Relaxed structures: Ru2AuAl3

Films of Ru2AuAl3 with (110) faces were cut to different thicknesses. Each has the bulk's composition, and bare surfaces. Indices refer to the conventional cell of the ordered crystal (P4/mmm). The in-plane lattice was held at the bulk's, and all atoms relaxed.

Ru2AuAl3 (P4/mmm), relaxed in PBEsol:
{"group": "P4/mmm", "cell": {"a": 3.069, "c": 8.865}, "sites": [["Al", "1d", 0.5, 0.5, 0.5], ["Al", "2h", 0.5, 0.5, 0.1889], ["Au", "1a", 0, 0, 0], ["Ru", "2g", 0, 0, 0.3326]]}

The (110) surface of Ru2AuAl3 (P4/mmm), 4.3 Å film, relaxed in r2SCAN:
12
Lattice="8.8982 0 0 0 4.3484 0 0 0 15.1703" pbc="T T F"
Au 0 2.174 6.284
Ru 2.96 2.174 6.513
Ru 5.939 2.174 6.513
Al 1.601 0 6.557
Al 4.449 0 6.618
Al 7.297 0 6.557
Al 1.601 2.174 8.613
Al 4.449 2.174 8.552
Al 7.297 2.174 8.613
Ru 2.96 0 8.657
Ru 5.939 0 8.657
Au 0 0 8.887

The (110) surface of Ru2AuAl3 (P4/mmm), 4.3 Å film, relaxed in PBEsol:
12
Lattice="8.8651 0 0 0 4.3406 0 0 0 15.1703" pbc="T T F"
Au 0 2.17 6.296
Al 1.592 0 6.532
Al 7.273 0 6.532
Ru 2.949 2.17 6.531
Ru 5.916 2.17 6.531
Al 4.433 0 6.586
Ru 2.949 0 8.64
Ru 5.916 0 8.64
Al 1.592 2.17 8.638
Al 4.433 2.17 8.585
Al 7.273 2.17 8.638
Au 0 0 8.874

The (110) surface of Ru2AuAl3 (P4/mmm), 6.5 Å film, relaxed in r2SCAN:
18
Lattice="8.8982 0 0 0 4.3484 0 0 0 17.3406" pbc="T T F"
Au 0 2.174 6.379
Al 1.636 0 6.454
Al 7.262 0 6.454
Al 4.449 0 6.624
Ru 2.982 2.174 6.567
Ru 5.916 2.174 6.567
Au 0 0 8.67
Ru 2.913 0 8.67
Ru 5.985 0 8.67
Al 1.647 2.174 8.67
Al 4.449 2.174 8.67
Al 7.251 2.174 8.67
Al 4.449 0 10.717
Ru 2.982 2.174 10.773
Ru 5.916 2.174 10.773
Al 1.636 0 10.887
Al 7.262 0 10.887
Au 0 2.174 10.961

The (110) surface of Ru2AuAl3 (P4/mmm), 6.5 Å film, relaxed in PBEsol:
18
Lattice="8.8651 0 0 0 4.3406 0 0 0 17.3406" pbc="T T F"
Al 1.63 0 6.445
Al 7.235 0 6.445
Au 0 2.17 6.401
Al 4.433 0 6.615
Ru 2.973 2.17 6.578
Ru 5.892 2.17 6.578
Au 0 0 8.67
Ru 2.898 0 8.67
Ru 5.967 0 8.67
Al 1.627 2.17 8.67
Al 4.433 2.17 8.67
Al 7.238 2.17 8.67
Al 4.433 0 10.725
Ru 2.973 2.17 10.762
Ru 5.892 2.17 10.762
Al 1.63 0 10.895
Al 7.235 0 10.895
Au 0 2.17 10.94

The (110) surface of Ru2AuAl3 (P4/mmm), 8.7 Å film, relaxed in r2SCAN:
24
Lattice="8.8982 0 0 0 4.3484 0 0 0 19.5109" pbc="T T F"
Au 0 2.174 6.341
Al 1.633 0 6.492
Al 7.265 0 6.492
Ru 2.987 2.174 6.534
Ru 5.911 2.174 6.534
Al 4.449 0 6.637
Al 1.671 2.174 8.583
Al 7.228 2.174 8.583
Au 0 0 8.748
Ru 2.933 0 8.724
Ru 5.965 0 8.724
Al 4.449 2.174 8.659
Au 0 2.174 10.763
Ru 2.933 2.174 10.787
Ru 5.965 2.174 10.787
Al 1.671 0 10.928
Al 4.449 0 10.852
Al 7.228 0 10.928
Al 4.449 2.174 12.874
Ru 2.987 0 12.977
Ru 5.911 0 12.977
Al 1.633 2.174 13.018
Al 7.265 2.174 13.018
Au 0 0 13.17

The (110) surface of Ru2AuAl3 (P4/mmm), 8.7 Å film, relaxed in PBEsol:
24
Lattice="8.8651 0 0 0 4.3406 0 0 0 19.5109" pbc="T T F"
Au 0 2.17 6.36
Al 1.628 0 6.479
Al 7.237 0 6.479
Al 4.433 0 6.628
Ru 2.982 2.17 6.551
Ru 5.883 2.17 6.551
Al 1.653 2.17 8.592
Al 7.212 2.17 8.592
Au 0 0 8.742
Ru 2.919 0 8.724
Ru 5.946 0 8.724
Al 4.433 2.17 8.676
Al 4.433 0 10.835
Au 0 2.17 10.769
Ru 2.919 2.17 10.787
Ru 5.946 2.17 10.787
Al 1.653 0 10.919
Al 7.212 0 10.919
Al 4.433 2.17 12.883
Ru 2.982 0 12.96
Ru 5.883 0 12.96
Al 1.628 2.17 13.031
Al 7.237 2.17 13.031
Au 0 0 13.15

The (110) surface of Ru2AuAl3 (P4/mmm), 10.9 Å film, relaxed in r2SCAN:
30
Lattice="8.8982 0 0 0 4.3484 0 0 0 21.6811" pbc="T T F"
Au 0 2.174 6.359
Al 1.639 0 6.48
Al 7.259 0 6.48
Ru 2.982 2.174 6.542
Ru 5.916 2.174 6.542
Al 4.449 0 6.598
Al 1.687 2.174 8.619
Al 7.211 2.174 8.619
Au 0 0 8.727
Ru 2.944 0 8.699
Ru 5.955 0 8.699
Al 4.449 2.174 8.674
Al 1.704 0 10.841
Al 4.449 0 10.841
Al 7.195 0 10.841
Au 0 2.174 10.841
Ru 2.95 2.174 10.841
Ru 5.949 2.174 10.841
Au 0 0 12.954
Ru 2.944 0 12.982
Ru 5.955 0 12.982
Al 4.449 2.174 13.007
Al 1.687 2.174 13.062
Al 7.211 2.174 13.062
Al 4.449 0 15.083
Ru 2.982 2.174 15.139
Ru 5.916 2.174 15.139
Al 1.639 0 15.201
Al 7.259 0 15.201
Au 0 2.174 15.322

The (110) surface of Ru2AuAl3 (P4/mmm), 10.9 Å film, relaxed in PBEsol:
30
Lattice="8.8651 0 0 0 4.3406 0 0 0 21.6811" pbc="T T F"
Au 0 2.17 6.38
Al 1.632 0 6.472
Al 7.233 0 6.472
Al 4.433 0 6.592
Ru 2.975 2.17 6.559
Ru 5.89 2.17 6.559
Al 1.668 2.17 8.627
Al 7.197 2.17 8.627
Au 0 0 8.72
Ru 2.931 0 8.704
Ru 5.934 0 8.704
Al 4.433 2.17 8.687
Al 1.685 0 10.841
Al 4.433 0 10.841
Al 7.18 0 10.841
Au 0 2.17 10.841
Ru 2.938 2.17 10.841
Ru 5.927 2.17 10.841
Au 0 0 12.961
Ru 2.931 0 12.977
Ru 5.934 0 12.977
Al 4.433 2.17 12.994
Al 1.668 2.17 13.054
Al 7.197 2.17 13.054
Al 4.433 0 15.089
Ru 2.975 2.17 15.122
Ru 5.89 2.17 15.122
Al 1.632 0 15.209
Al 7.233 0 15.209
Au 0 2.17 15.301
